Relaxed structures from a DFT study of interstitial Cu in InSe (R3m)

They can include metastable forms and reference structures, such as a clean host or a free molecule. Learned potentials proposed many of the starting structures, and made any amorphous part.

A periodic cell (CuIn24Se24, charge +1), relaxed in r2SCAN+rVV10:
49
Lattice="-8.0384 2.3205 -8.4174 -2.0096 -8.1217 -8.4174 -10.048 1.1602 8.4174" pbc="T T T"
In -10.056 -5.835 -13.976
Se -10.039 -3.492 -12.746
Se -10.058 -5.789 -9.724
Se -6.04 -5.822 -9.691
Se -12.065 -2.347 -9.671
Se -8.063 -2.24 -9.56
In -12.075 -4.675 -8.417
In -8.057 -4.704 -8.403
In -4.019 -4.674 -8.417
In -16.037 -4.636 -8.419
In -14.099 -1.197 -8.42
In -10.149 -1.201 -8.28
In -5.969 -1.219 -8.287
In -8.044 2.311 -8.342
In -18.088 -1.341 -5.715
In -16.085 -4.668 -5.615
In -12.06 -4.669 -5.627
In -4.005 -4.66 -5.629
In -8.047 -4.641 -5.603
In -14.089 -1.19 -5.625
In -12.022 2.297 -5.606
In -10.104 -1.173 -5.51
In -5.999 -1.192 -5.515
Se -14.067 -5.842 -4.362
Se -6.021 -5.814 -4.366
Se -14.05 1.143 -4.361
Se -10.048 -5.833 -4.342
Se -16.086 -2.352 -4.334
Se -12.115 -2.375 -4.303
Se -3.967 -2.371 -4.299
Se -8.048 -2.343 -4.314
Se -6.012 1.149 -4.305
Se -10.051 1.153 -4.272
Cu -18.093 1.151 -2.375
Se -12.096 -4.715 -1.299
Se -8.033 -4.683 -1.332
Se -14.117 -1.204 -1.299
Se -10.049 -1.2 -1.27
Se -6.006 -1.208 -1.303
Se -12.067 2.296 -1.302
Se -1.965 -1.242 -1.236
Se -16.108 2.244 -1.214
In -10.063 -3.559 -0.07
In -12.094 -0.037 -0.065
In -8.018 -0.01 -0.071
In -4.053 -0.012 0.008
In -12.163 0.02 2.708
In -7.905 0.051 2.7
Se -10.017 -1.202 3.738

A periodic cell (CuIn64Se64, charge +1), relaxed in r2SCAN+rVV10:
129
Lattice="-16.0767 0 0 -8.0384 -13.9229 0 -8.0384 -4.641 16.8348" pbc="T T T"
In -16.064 -7.098 2.676
In -18.19 -3.415 2.674
In -13.933 -3.408 2.673
In -24.102 -13.923 2.754
In -20.082 -13.912 2.768
In -16.064 -13.923 2.772
In -12.054 -13.915 2.767
In -14.054 -10.451 2.768
In -22.099 -10.444 2.769
In -18.084 -10.449 2.772
In -10.041 -10.441 2.766
In -20.082 -6.961 2.762
In -12.049 -6.959 2.756
In -8.031 -6.962 2.77
In -10.023 -3.482 2.767
In -6.022 -3.485 2.773
Se -16.06 -4.641 3.736
Se -20.09 -11.602 4.048
Se -16.069 -11.602 4.04
Se -12.048 -11.603 4.044
Se -8.034 -11.612 4.036
Se -18.07 -8.119 4.043
Se -14.058 -8.12 4.038
Se -10.048 -8.12 4.037
Se -6.013 -8.12 4.037
Se -12.048 -4.64 4.036
Se -8.026 -4.644 4.047
Se -3.999 -4.641 4.043
Se -14.058 -1.164 4.04
Se -10.04 -1.161 4.037
Se -6.017 -1.165 4.04
Se -1.997 -1.166 4.034
Cu -16.1 -4.634 6.041
Se -24.127 -13.949 7.132
Se -20.113 -13.925 7.119
Se -16.092 -13.931 7.116
Se -12.07 -13.928 7.115
Se -10.065 -10.452 7.129
Se -22.122 -10.45 7.132
Se -18.11 -10.444 7.125
Se -14.08 -10.446 7.121
Se -20.101 -6.966 7.149
Se -12.085 -6.964 7.139
Se -8.054 -6.975 7.132
Se -10.059 -3.5 7.123
Se -6.046 -3.501 7.122
Se -16.096 -6.905 7.2
Se -18.053 -3.53 7.189
Se -14.122 -3.524 7.191
In -20.062 -16.222 8.407
In -12.117 -16.224 8.402
In -22.122 -12.767 8.401
In -18.094 -12.77 8.398
In -14.088 -12.772 8.395
In -10.06 -12.77 8.398
In -20.12 -9.295 8.415
In -16.093 -9.336 8.41
In -12.068 -9.293 8.405
In -8.056 -9.294 8.407
In -10.058 -5.817 8.407
In -6.053 -5.817 8.413
In -8.051 -2.321 8.396
In -24.126 -16.199 8.499
In -18.159 -5.843 8.527
In -14.027 -5.841 8.519
In -28.134 -16.25 11.202
In -20.108 -16.249 11.207
In -16.083 -16.239 11.184
In -26.131 -12.768 11.186
In -22.118 -12.766 11.19
In -18.088 -12.767 11.187
In -14.085 -12.772 11.183
In -24.125 -9.289 11.194
In -20.114 -9.288 11.204
In -16.088 -9.276 11.21
In -12.063 -9.289 11.193
In -22.123 -5.814 11.202
In -10.056 -5.812 11.195
In -24.123 -16.24 11.277
In -18.113 -5.811 11.303
In -14.066 -5.812 11.298
Se -12.07 -13.926 12.449
Se -24.125 -13.903 12.488
Se -20.102 -13.925 12.452
Se -16.087 -13.929 12.466
Se -22.121 -10.454 12.468
Se -14.079 -10.452 12.452
Se -10.057 -10.455 12.461
Se -18.095 -10.448 12.459
Se -20.138 -6.984 12.507
Se -16.089 -6.983 12.521
Se -12.041 -6.986 12.499
Se -8.053 -6.973 12.471
Se -18.109 -3.473 12.514
Se -14.06 -3.474 12.514
Se -10.053 -3.484 12.452
Se -6.036 -3.484 12.45
Se -28.134 -16.24 15.542
Se -20.087 -16.245 15.539
Se -16.072 -16.241 15.54
Se -26.141 -12.786 15.51
Se -22.077 -12.783 15.51
Se -18.077 -12.766 15.541
Se -14.065 -12.767 15.547
Se -24.105 -9.286 15.536
Se -20.059 -9.296 15.509
Se -16.065 -9.291 15.542
Se -12.075 -9.299 15.515
Se -22.097 -5.773 15.509
Se -10.046 -5.776 15.509
Se -24.11 -16.245 15.555
Se -18.083 -5.805 15.555
Se -14.061 -5.805 15.554
In -24.108 -11.639 16.734
In -22.066 -8.105 16.731
In -10.066 -8.107 16.733
In -28.132 -18.555 16.813
In -26.126 -15.086 16.816
In -22.092 -15.086 16.813
In -18.08 -15.083 16.813
In -14.064 -15.084 16.816
In -28.126 -11.608 16.807
In -20.088 -11.603 16.802
In -16.072 -11.606 16.818
In -18.069 -8.131 16.812
In -14.061 -8.13 16.817
In -16.07 -4.643 16.822
In -12.048 -4.636 16.812
In -8.033 -4.64 16.8

A periodic cell (CuIn24Se24, charge +1), relaxed in HSE06:
49
Lattice="-8.0384 2.3205 -8.4174 -2.0096 -8.1217 -8.4174 -10.048 1.1602 8.4174" pbc="T T T"
In -10.02 -5.792 -14.006
Se -10.04 -3.473 -12.767
Se -10.052 -5.798 -9.694
Se -6.038 -5.823 -9.713
Se -12.054 -2.312 -9.679
Se -8.055 -2.314 -9.693
In -8.033 -4.643 -8.451
In -16.059 -4.666 -8.446
In -19.969 -4.579 -8.363
In -12.072 -4.649 -8.448
In -10.053 -1.305 -8.316
In -16.083 -4.662 -5.657
In -3.987 -4.702 -5.683
In -12.045 -4.635 -5.657
In -8.008 -4.621 -5.665
In -6.064 -1.106 -5.657
In -14.071 -1.151 -5.639
In -10.046 -1.21 -5.55
Se -14.053 -5.899 -4.463
Se -3.945 -2.303 -4.536
Se -10.023 -5.776 -4.402
Se -6.007 -5.764 -4.377
Se -16.088 -2.334 -4.415
Se -14.109 1.159 -4.361
Se -10.048 1.16 -4.4
Se -12.094 -2.346 -4.349
Se -7.986 -2.334 -4.349
Se -6.004 1.159 -4.343
Cu -2.017 -1.534 -3.237
Se -10.002 -1.199 -1.371
Se -12.053 2.376 -1.375
Se -12.057 -4.664 -1.312
Se -8.028 -4.656 -1.259
Se -14.142 -1.212 -1.343
Se -6.034 -1.171 -1.278
Se -16.074 2.315 -1.287
Se -2.01 -1.175 -0.943
In -12.068 -0.008 -0.312
In -10.056 -3.488 -0.056
In -14.067 -3.516 -0.048
In -6.03 -3.483 0
In -16.088 -0.003 -0.027
In -8.059 -0.005 -0.047
In -4.15 0.055 0.062
In -12.042 0.039 2.431
In -10.075 -3.533 2.731
In -8.009 0.054 2.744
In -4.054 0.018 2.834
Se -10.103 -1.142 3.906

A periodic cell (CuIn24Se24, net moment 1 μB), relaxed in HSE06:
49
Lattice="-8.0384 2.3205 -8.4174 -2.0096 -8.1217 -8.4174 -10.048 1.1602 8.4174" pbc="T T T"
In -10.056 -5.804 -14.057
Se -10.072 -3.472 -12.811
Se -6.004 -5.892 -9.767
Se -10.044 -5.879 -9.743
Se -12.051 -2.361 -9.66
Se -8.041 -2.338 -9.721
In -8.003 -4.71 -8.561
In -4.062 -4.692 -8.457
In -10.038 -1.134 -8.476
In -16.064 -4.732 -8.407
In -12.016 -4.7 -8.443
In -8.036 2.294 -8.428
In -13.987 -1.214 -8.26
In -8.031 -4.665 -5.794
In -12.018 -4.64 -5.665
In -4.039 -4.621 -5.667
In -10.124 -1.057 -5.703
In -5.962 -1.114 -5.748
In -16.05 -4.645 -5.622
In -14.028 -1.117 -5.5
Se -8.025 -2.304 -4.599
Se -9.99 -5.816 -4.461
Se -14.014 -5.796 -4.4
Se -16.078 -2.33 -4.36
Se -11.999 -2.339 -4.366
Se -3.977 -2.271 -4.447
Se -6.016 1.149 -4.402
Se -14 1.23 -4.354
Se -10.031 1.169 -4.355
Se -6.071 -5.443 -4.217
Cu -6.664 -3.371 -2.822
Se -6.07 -1.377 -1.385
Se -12.055 -4.661 -1.253
Se -14.05 -1.199 -1.311
Se -10.056 -1.206 -1.306
Se -1.963 -1.161 -1.337
Se -16.065 2.331 -1.309
Se -12.04 2.303 -1.287
Se -8.023 -4.65 -1.124
In -8.008 -0.096 -0.077
In -16.058 -0.007 -0.102
In -10.095 -3.471 0.036
In -4.044 -0.116 -0.021
In -12.049 -0.029 -0.048
In -12 0.024 2.734
In -7.968 -0.035 2.724
In -10.051 -3.467 2.812
In -3.943 0.206 2.822
Se -10 -1.126 4.015

A periodic cell (CuIn24Se24, charge -1), relaxed in HSE06:
49
Lattice="-8.0384 2.3205 -8.4174 -2.0096 -8.1217 -8.4174 -10.048 1.1602 8.4174" pbc="T T T"
In -10.012 -5.794 -14.089
Se -10.004 -3.453 -12.866
Se -8.002 -2.026 -9.92
Se -9.991 -5.737 -9.743
Se -6.024 -5.721 -9.702
Se -11.981 -2.257 -9.689
In -16.021 -4.615 -8.46
In -11.967 -4.609 -8.472
In -8.031 -4.249 -8.492
In -9.966 -1.05 -8.456
In -7.975 -5.91 -6.281
In -16.04 -4.615 -5.684
In -11.954 -4.62 -5.684
In -4.026 -4.605 -5.654
In -14.02 -1.161 -5.683
In -9.903 -1.223 -5.663
In -6.051 -1.212 -5.661
In -11.947 2.271 -5.588
Se -14.014 -5.758 -4.459
Se -5.971 1.173 -4.454
Se -16.049 -2.292 -4.444
Se -11.995 -2.3 -4.45
Se -3.97 -2.272 -4.43
Se -14.023 1.125 -4.393
Se -9.917 1.098 -4.362
Se -10.084 -5.816 -4.282
Se -5.885 -5.827 -4.258
Se -7.969 -2.228 -4.26
Cu -7.991 -4.601 -3.861
Se -10.038 -1.119 -1.351
Se -12.053 -4.589 -1.288
Se -7.985 -4.581 -1.287
Se -14.066 -1.111 -1.284
Se -2.003 -1.069 -1.296
Se -16.029 2.402 -1.294
Se -12.003 2.367 -1.294
Se -5.97 -1.07 -1.23
In -10.051 -3.403 -0.068
In -12.028 0.027 -0.07
In -12.044 -6.915 -0.04
In -14.084 -3.436 -0.028
In -5.943 -3.401 -0.042
In -16.078 0.072 -0.039
In -8.027 0.087 -0.033
In -4 0.141 0.055
In -10.023 -3.441 2.718
In -12.033 0.048 2.704
In -7.993 -0.013 2.754
Se -10.067 -1.135 3.98

A periodic cell (CuIn24Se24, charge +1), relaxed in DD-RSH-CAM:
49
Lattice="-8.0384 2.3205 -8.4174 -2.0096 -8.1217 -8.4174 -10.048 1.1602 8.4174" pbc="T T T"
In -10.021 -5.791 -13.981
Se -10.04 -3.465 -12.751
Se -10.046 -5.797 -9.711
Se -6.038 -5.823 -9.722
Se -12.05 -2.305 -9.694
Se -8.062 -2.31 -9.708
In -16.071 -4.656 -8.464
In -12.065 -4.645 -8.467
In -8.031 -4.638 -8.461
In -19.959 -4.579 -8.351
In -10.054 -1.316 -8.306
In -16.087 -4.662 -5.656
In -3.991 -4.713 -5.68
In -12.037 -4.639 -5.658
In -8.007 -4.624 -5.653
In -6.07 -1.111 -5.656
In -14.073 -1.161 -5.631
In -10.049 -1.219 -5.526
Se -3.95 -2.306 -4.556
Se -14.051 -5.894 -4.475
Se -10.024 -5.781 -4.393
Se -6.007 -5.758 -4.354
Se -16.093 -2.339 -4.406
Se -10.053 1.156 -4.383
Se -12.098 -2.359 -4.336
Se -7.982 -2.34 -4.333
Se -14.11 1.15 -4.345
Se -6 1.155 -4.335
Cu -2.018 -1.518 -3.204
Se -14.147 -1.206 -1.359
Se -9.995 -1.2 -1.384
Se -12.057 2.385 -1.385
Se -12.057 -4.672 -1.316
Se -8.026 -4.65 -1.282
Se -6.025 -1.172 -1.291
Se -16.08 2.317 -1.309
Se -2.012 -1.172 -0.883
In -12.066 -0.005 -0.337
In -14.067 -3.511 -0.063
In -10.053 -3.491 -0.069
In -8.049 -0.004 -0.06
In -6.029 -3.483 -0.013
In -16.095 0.004 -0.044
In -4.161 0.065 0.074
In -12.044 0.034 2.422
In -10.074 -3.536 2.735
In -7.998 0.05 2.747
In -4.059 0.023 2.86
Se -10.096 -1.14 3.885

A periodic cell (CuIn24Se24, net moment 1 μB), relaxed in DD-RSH-CAM:
49
Lattice="-8.0384 2.3205 -8.4174 -2.0096 -8.1217 -8.4174 -10.048 1.1602 8.4174" pbc="T T T"
In -10.057 -5.803 -14.047
Se -10.071 -3.472 -12.799
Se -10.043 -5.876 -9.753
Se -6.005 -5.901 -9.773
Se -12.056 -2.358 -9.665
Se -8.044 -2.337 -9.732
In -8.002 -4.71 -8.571
In -12.018 -4.7 -8.452
In -4.063 -4.694 -8.466
In -10.04 -1.129 -8.487
In -16.064 -4.735 -8.412
In -8.037 2.294 -8.436
In -13.986 -1.203 -8.261
In -8.028 -4.667 -5.787
In -12.018 -4.639 -5.656
In -4.038 -4.627 -5.661
In -10.133 -1.053 -5.7
In -5.964 -1.113 -5.742
In -16.051 -4.644 -5.611
In -14.027 -1.115 -5.487
Se -8.036 -2.3 -4.604
Se -9.989 -5.815 -4.452
Se -14.013 -5.795 -4.389
Se -11.998 -2.339 -4.355
Se -3.974 -2.271 -4.445
Se -6.018 1.148 -4.393
Se -16.078 -2.33 -4.348
Se -13.995 1.235 -4.345
Se -10.028 1.166 -4.34
Se -6.068 -5.462 -4.218
Cu -6.661 -3.371 -2.828
Se -6.072 -1.364 -1.388
Se -1.96 -1.159 -1.354
Se -12.054 -4.661 -1.263
Se -14.052 -1.2 -1.323
Se -10.057 -1.205 -1.315
Se -16.066 2.332 -1.318
Se -12.04 2.302 -1.298
Se -8.022 -4.653 -1.12
In -8.012 -0.091 -0.083
In -16.06 -0.008 -0.112
In -12.051 -0.029 -0.058
In -10.096 -3.47 0.03
In -4.038 -0.125 -0.027
In -11.996 0.027 2.742
In -7.968 -0.035 2.736
In -10.05 -3.468 2.823
In -3.934 0.197 2.826
Se -10 -1.127 4.027

A periodic cell (CuIn24Se24, charge -1), relaxed in DD-RSH-CAM:
49
Lattice="-8.0384 2.3205 -8.4174 -2.0096 -8.1217 -8.4174 -10.048 1.1602 8.4174" pbc="T T T"
In -10.013 -5.804 -14.077
Se -10.012 -3.469 -12.847
Se -7.997 -2.031 -9.916
Se -9.989 -5.736 -9.748
Se -6.021 -5.721 -9.715
Se -11.997 -2.253 -9.704
In -11.977 -4.605 -8.492
In -8.025 -4.258 -8.505
In -9.978 -1.05 -8.469
In -16.028 -4.624 -8.448
In -7.973 -5.938 -6.304
In -16.035 -4.616 -5.662
In -11.973 -4.618 -5.693
In -4.008 -4.601 -5.656
In -14.003 -1.167 -5.658
In -9.905 -1.206 -5.658
In -6.049 -1.185 -5.658
In -11.94 2.241 -5.598
Se -14.012 -5.766 -4.444
Se -16.048 -2.285 -4.436
Se -11.977 -2.31 -4.431
Se -3.982 -2.268 -4.428
Se -14.024 1.125 -4.383
Se -5.965 1.184 -4.433
Se -10.085 -5.834 -4.346
Se -5.884 -5.843 -4.315
Se -7.967 -2.168 -4.254
Se -9.923 1.102 -4.343
Cu -7.991 -4.568 -3.833
Se -10.04 -1.12 -1.352
Se -12.04 -4.58 -1.298
Se -14.054 -1.112 -1.293
Se -2 -1.07 -1.312
Se -16.034 2.407 -1.298
Se -12.017 2.376 -1.307
Se -7.984 -4.58 -1.236
Se -5.971 -1.076 -1.247
In -10.055 -3.393 -0.053
In -12.024 0.038 -0.075
In -12.049 -6.907 -0.049
In -14.079 -3.439 -0.042
In -5.937 -3.392 -0.029
In -16.064 0.076 -0.048
In -8.016 0.085 -0.043
In -4.003 0.135 0.037
In -10.037 -3.442 2.744
In -12.028 0.04 2.718
In -8.01 -0.053 2.753
Se -10.075 -1.143 4.014
